Relaxed structures: MgGeO3

In MgGeO3, one Mg atom in 8 (site 1 of 2) was replaced by Ga, Ag or Au. All runs used one cell of 40 atoms, in which the atoms and the lattice relaxed.

MgGeO3 (C2/c), relaxed in r2SCAN:
{"group": "C2/c", "cell": {"a": 9.603, "b": 8.931, "c": 5.163, "beta": 100.84}, "sites": [["Ge", "8f", 0.1997, 0.4052, 0.2901], ["Mg", "4e", 0, 0.0925, 0.25], ["Mg", "4e", 0, 0.2695, 0.75], ["O", "8f", 0.116, 0.0904, 0.6309], ["O", "8f", 0.1172, 0.2566, 0.1182], ["O", "8f", 0.1389, 0.4302, 0.5982]]}

Ga substituting for Mg (site 1 of 2) in MgGeO3 (C2/c), 1 in 8, relaxed in r2SCAN:
{"group": "C2", "cell": {"a": 12.74, "b": 8.901, "c": 9.601, "beta": 126.72}, "sites": [["Ga", "2b", 0, 0.9692, 0.5], ["Ge", "4c", 0.0208, 0.7811, 0.8222], ["Ge", "4c", 0.0229, 0.2794, 0.3242], ["Ge", "4c", 0.228, 0.9707, 0.4255], ["Ge", "4c", 0.2283, 0.4694, 0.9282], ["Mg", "2a", 0, 0.1055, 0], ["Mg", "2a", 0, 0.467, 0], ["Mg", "2b", 0, 0.6035, 0.5], ["Mg", "4c", 0.2475, 0.6458, 0.2467], ["Mg", "4c", 0.2489, 0.2817, 0.2481], ["O", "4c", 0.0576, 0.7927, 0.6707], ["O", "4c", 0.0603, 0.2839, 0.1764], ["O", "4c", 0.0635, 0.1263, 0.6774], ["O", "4c", 0.0659, 0.6302, 0.1849], ["O", "4c", 0.0741, 0.9468, 0.2117], ["O", "4c", 0.0751, 0.443, 0.7123], ["O", "4c", 0.1758, 0.8032, 0.0358], ["O", "4c", 0.1772, 0.3034, 0.538], ["O", "4c", 0.1832, 0.6194, 0.5667], ["O", "4c", 0.184, 0.9662, 0.5701], ["O", "4c", 0.1844, 0.1191, 0.0658], ["O", "4c", 0.1901, 0.4651, 0.0754]]}

Ga substituting for Mg (site 1 of 2) in MgGeO3 (C2/c), 1 in 8, relaxed in PBEsol:
{"group": "C2", "cell": {"a": 12.761, "b": 8.925, "c": 9.613, "beta": 126.67}, "sites": [["Ga", "2b", 0, 0.9693, 0.5], ["Ge", "4c", 0.0206, 0.7809, 0.8218], ["Ge", "4c", 0.0227, 0.2792, 0.3237], ["Ge", "4c", 0.2282, 0.9709, 0.4259], ["Ge", "4c", 0.2285, 0.4697, 0.9286], ["Mg", "2a", 0, 0.1048, 0], ["Mg", "2a", 0, 0.4671, 0], ["Mg", "2b", 0, 0.6027, 0.5], ["Mg", "4c", 0.2475, 0.6465, 0.2467], ["Mg", "4c", 0.249, 0.2818, 0.2482], ["O", "4c", 0.0575, 0.7924, 0.6698], ["O", "4c", 0.0601, 0.2839, 0.1754], ["O", "4c", 0.0641, 0.1256, 0.6783], ["O", "4c", 0.0662, 0.6295, 0.1855], ["O", "4c", 0.0741, 0.9473, 0.2114], ["O", "4c", 0.0752, 0.4433, 0.7118], ["O", "4c", 0.1758, 0.8028, 0.0361], ["O", "4c", 0.1772, 0.3028, 0.5383], ["O", "4c", 0.1829, 0.6201, 0.5661], ["O", "4c", 0.184, 0.1198, 0.0653], ["O", "4c", 0.1843, 0.9664, 0.5713], ["O", "4c", 0.1901, 0.4651, 0.0763]]}

Ag substituting for Mg (site 1 of 2) in MgGeO3 (C2/c), 1 in 8, spin-polarized, relaxed in r2SCAN:
{"group": "C2", "cell": {"a": 12.714, "b": 9.102, "c": 9.678, "beta": 127.1}, "sites": [["Ag", "2b", 0, 0.9655, 0.5], ["Ge", "4c", 0.0203, 0.2881, 0.317], ["Ge", "4c", 0.0208, 0.7762, 0.8241], ["Ge", "4c", 0.2293, 0.9692, 0.4275], ["Ge", "4c", 0.2311, 0.47, 0.9293], ["Mg", "2a", 0, 0.1071, 0], ["Mg", "2a", 0, 0.4677, 0], ["Mg", "2b", 0, 0.6024, 0.5], ["Mg", "4c", 0.2495, 0.6457, 0.2462], ["Mg", "4c", 0.2495, 0.2793, 0.2466], ["O", "4c", 0.0603, 0.2877, 0.1735], ["O", "4c", 0.0648, 0.7644, 0.6864], ["O", "4c", 0.0668, 0.6324, 0.1789], ["O", "4c", 0.0727, 0.1459, 0.6981], ["O", "4c", 0.0737, 0.9418, 0.2185], ["O", "4c", 0.0753, 0.4492, 0.7167], ["O", "4c", 0.1731, 0.3082, 0.5329], ["O", "4c", 0.1734, 0.8077, 0.0372], ["O", "4c", 0.1822, 0.1147, 0.0684], ["O", "4c", 0.1866, 0.6172, 0.569], ["O", "4c", 0.1926, 0.465, 0.0744], ["O", "4c", 0.1981, 0.966, 0.5818]]}

Ag substituting for Mg (site 1 of 2) in MgGeO3 (C2/c), 1 in 8, spin-polarized, relaxed in PBEsol:
{"group": "C2", "cell": {"a": 12.739, "b": 9.114, "c": 9.688, "beta": 127.1}, "sites": [["Ag", "2b", 0, 0.9655, 0.5], ["Ge", "4c", 0.0204, 0.2876, 0.3168], ["Ge", "4c", 0.0207, 0.7759, 0.8239], ["Ge", "4c", 0.2291, 0.9696, 0.4272], ["Ge", "4c", 0.2312, 0.4705, 0.9298], ["Mg", "2a", 0, 0.1058, 0], ["Mg", "2a", 0, 0.4677, 0], ["Mg", "2b", 0, 0.6014, 0.5], ["Mg", "4c", 0.2499, 0.1467, 0.7531], ["Mg", "4c", 0.2499, 0.2798, 0.247], ["O", "4c", 0.0605, 0.2877, 0.1728], ["O", "4c", 0.0644, 0.7646, 0.6851], ["O", "4c", 0.0675, 0.6316, 0.1797], ["O", "4c", 0.0725, 0.1441, 0.6986], ["O", "4c", 0.0734, 0.9425, 0.217], ["O", "4c", 0.075, 0.4496, 0.7161], ["O", "4c", 0.1735, 0.3075, 0.5338], ["O", "4c", 0.1738, 0.8072, 0.0379], ["O", "4c", 0.1821, 0.1157, 0.068], ["O", "4c", 0.1862, 0.6179, 0.5684], ["O", "4c", 0.1927, 0.4652, 0.0755], ["O", "4c", 0.1973, 0.9661, 0.5819]]}

Au substituting for Mg (site 1 of 2) in MgGeO3 (C2/c), 1 in 8, spin-polarized, relaxed in r2SCAN:
{"group": "C2", "cell": {"a": 12.714, "b": 9.149, "c": 9.693, "beta": 127.09}, "sites": [["Au", "2b", 0, 0.966, 0.5], ["Ge", "4c", 0.0204, 0.2901, 0.3163], ["Ge", "4c", 0.0209, 0.7754, 0.8248], ["Ge", "4c", 0.2292, 0.9691, 0.4273], ["Ge", "4c", 0.2314, 0.4701, 0.9291], ["Mg", "2a", 0, 0.1076, 0], ["Mg", "2a", 0, 0.4678, 0], ["Mg", "2b", 0, 0.6015, 0.5], ["Mg", "4c", 0.249, 0.6458, 0.2449], ["Mg", "4c", 0.2495, 0.2785, 0.246], ["O", "4c", 0.0605, 0.2885, 0.173], ["O", "4c", 0.0662, 0.759, 0.6891], ["O", "4c", 0.0669, 0.6326, 0.1779], ["O", "4c", 0.0735, 0.9409, 0.2195], ["O", "4c", 0.0745, 0.1496, 0.7017], ["O", "4c", 0.0752, 0.45, 0.7172], ["O", "4c", 0.1727, 0.309, 0.5321], ["O", "4c", 0.1731, 0.8084, 0.0374], ["O", "4c", 0.1817, 0.1137, 0.0687], ["O", "4c", 0.1873, 0.6168, 0.5694], ["O", "4c", 0.1931, 0.4649, 0.0743], ["O", "4c", 0.1992, 0.9662, 0.583]]}

Au substituting for Mg (site 1 of 2) in MgGeO3 (C2/c), 1 in 8, spin-polarized, relaxed in PBEsol:
{"group": "C2", "cell": {"a": 12.738, "b": 9.159, "c": 9.704, "beta": 127.1}, "sites": [["Au", "2b", 0, 0.9658, 0.5], ["Ge", "4c", 0.0206, 0.2896, 0.3159], ["Ge", "4c", 0.0207, 0.775, 0.8248], ["Ge", "4c", 0.2288, 0.9694, 0.4269], ["Ge", "4c", 0.2315, 0.4706, 0.9296], ["Mg", "2a", 0, 0.1063, 0], ["Mg", "2a", 0, 0.4679, 0], ["Mg", "2b", 0, 0.6005, 0.5], ["Mg", "4c", 0.2498, 0.6468, 0.2458], ["Mg", "4c", 0.25, 0.2791, 0.2464], ["O", "4c", 0.0608, 0.2885, 0.1723], ["O", "4c", 0.0657, 0.7592, 0.6879], ["O", "4c", 0.0677, 0.6318, 0.1788], ["O", "4c", 0.073, 0.9416, 0.2177], ["O", "4c", 0.0741, 0.1477, 0.7022], ["O", "4c", 0.0749, 0.4504, 0.7165], ["O", "4c", 0.1732, 0.3083, 0.5331], ["O", "4c", 0.1735, 0.8079, 0.0383], ["O", "4c", 0.1816, 0.1148, 0.0683], ["O", "4c", 0.1869, 0.6175, 0.5689], ["O", "4c", 0.1932, 0.4651, 0.0754], ["O", "4c", 0.1978, 0.9662, 0.5826]]}
